SnPtS2SeTe (Pm)

SnPtS2SeTe was modelled from Pt2S2SeTe (Pm; itself made from PtSSe by substitution) by making a 1 + 1 superlattice of Pt and Sn (001) planes ({10-10} on the underlying hexagonal axes).

Method
Structure relaxed by PBEsol in the program GPAW. Also run on that structure: LAK (VASP).

Computing times, on virtual CPUs of a shared server
Method | k-points | One run
PBEsol (GPAW) | 7×6×4 | 2.6 min on 2 CPUs
LAK (VASP) | 7×6×4 | not given
One run is the wall time to compute the 6-atom cell from scratch, at fixed geometry with those k-points, plus any analysis of its bands, orbitals and charges, which differs between methods.

A machine-learned potential finds that this structure, once disturbed, distorts and gains at least 25 meV per atom. Spin-orbit coupling is left out of the properties listed below, though the crystal holds Pt and Te. The formation energy's elemental references include the S8 molecule.

Properties
Property | Method and value
Band gap (eV) | PBEsol gives 0.00, LAK gives 0.34
Formation energy (eV/atom) | PBEsol gives −0.373
Volume per atom (Å³) | PBEsol gives 22.55
Harmonic-mean hole mass (m_e) | LAK gives 0.32

It has no band gap in PBEsol. The machine-learned potential SevenNet-l3i5 has no result, as it relaxes the crystal to another structure.

Structure
The crystal is monoclinic (Pm). Its primitive cell in POSCAR format:
SnPtS2SeTe
1.0
0 -3.8005 0
-5.4747 0 -0.0098
0.0353 0 -6.5018
S Se Te Sn Pt
2 1 1 1 1
Direct
0.5 0.2584 0.8608
0 0.2416 0.3137
0.5 0.7415 0.4793
0 0.7275 0.0201
0 0.0216 0.6581
0.5 0.0093 0.168

Sn has 3 S at 2.55 to 2.65, 2 Se at 2.70 and 1 Te at 2.86 Å.